Relaxed structures: WGeSi

In WGeSi, every Si atom was replaced by V, Ni or Pt. Each began in the structure of WGeSi, and the atoms and the lattice relaxed within its symmetry.

WGePt (I4mm), held on the lattice of WGeSi, relaxed in PBE (VASP):
{"group": "I4mm", "cell": {"a": 3.286, "c": 8.083}, "sites": [["Ge", "2a", 0, 0, 0.3338], ["Pt", "2a", 0, 0, 0.6687], ["W", "2a", 0, 0, 0.9975]]}
